Relaxed structures: Pd2Ni3

Films of Pd2Ni3 with (100) faces were cut to different thicknesses. Each has the bulk's composition, and bare surfaces. Indices refer to the conventional cell of the ordered crystal (C2/m). On the cubic axes of the simpler crystal in which Ni and Pd aren't told apart, (100) is of the type {211}. The in-plane lattice was held at the bulk's, and all atoms relaxed.

The (100) surface of Pd2Ni3 (C2/m), 3.7 Å film, spin-polarized, relaxed in PBE (VASP):
5
Lattice="6.4458 0 0 0 2.6718 0 0 0 15.8357" pbc="T T F"
Pd 0.016 0 6.494
Ni 4.314 1.336 7.24
Ni 2.314 0 7.918
Ni 0.313 1.336 8.596
Pd 4.612 0 9.342

The (100) surface of Pd2Ni3 (C2/m), 7.4 Å film, spin-polarized, relaxed in PBE (VASP):
10
Lattice="6.4458 0 0 0 2.6718 0 0 0 19.5566" pbc="T T F"
Pd 6.436 0 6.562
Ni 4.301 1.336 7.215
Ni 2.304 0 7.883
Ni 0.282 1.336 8.716
Pd 4.586 0 9.368
Pd 2.355 1.336 10.188
Ni 0.213 0 10.84
Ni 4.637 1.336 11.673
Ni 2.64 0 12.342
Pd 0.504 1.336 12.995

The (100) surface of Pd2Ni3 (C2/m), 11.2 Å film, spin-polarized, relaxed in PBE (VASP):
15
Lattice="6.4458 0 0 0 2.6718 0 0 0 23.2776" pbc="T T F"
Pd 6.435 0 6.571
Ni 4.292 1.336 7.199
Ni 2.304 0 7.887
Ni 0.295 1.336 8.722
Pd 4.587 0 9.356
Pd 2.358 1.336 10.212
Ni 0.225 0 10.854
Ni 4.627 1.336 11.639
Ni 2.584 0 12.423
Pd 0.451 1.336 13.066
Pd 4.667 0 13.922
Ni 2.513 1.336 14.556
Ni 0.504 0 15.391
Ni 4.963 1.336 16.079
Pd 2.819 0 16.707
